Relaxed structures: Cu

One point defect at a time was put into pure Cu: Cu vacancy; O interstitial; C interstitial. The perfect cell has 27 atoms. Its lattice was held, and the atoms relaxed.

Cu (Fm-3m), relaxed in LDA (VASP):
{"group": "Fm-3m", "cell": {"a": 3.525}, "sites": [["Cu", "4a", 0, 0, 0]]}

A neutral Cu vacancy in Cu (Fm-3m), 27-atom cell, relaxed in LDA (VASP):
{"group": "Fm-3m", "cell": {"a": 10.576}, "sites": [["Cu", "24e", 0, 0, 0.3327], ["Cu", "32f", 0.1667, 0.1667, 0.3333], ["Cu", "48h", 0, 0.1649, 0.1649]]}

A neutral O interstitial in Cu (Fm-3m), 27-atom cell, relaxed in LDA (VASP):
{"group": "Fm-3m", "cell": {"a": 10.576}, "sites": [["Cu", "4a", 0, 0, 0], ["Cu", "24e", 0, 0, 0.3185], ["Cu", "32f", 0.1676, 0.1676, 0.3324], ["Cu", "48h", 0, 0.1668, 0.1668], ["O", "4b", 0, 0, 0.5]]}

A neutral C interstitial in Cu (Fm-3m), 27-atom cell, relaxed in LDA (VASP):
{"group": "Fm-3m", "cell": {"a": 10.576}, "sites": [["C", "4b", 0, 0, 0.5], ["Cu", "4a", 0, 0, 0], ["Cu", "24e", 0, 0, 0.3232], ["Cu", "32f", 0.1677, 0.1677, 0.3323], ["Cu", "48h", 0, 0.1663, 0.1663]]}
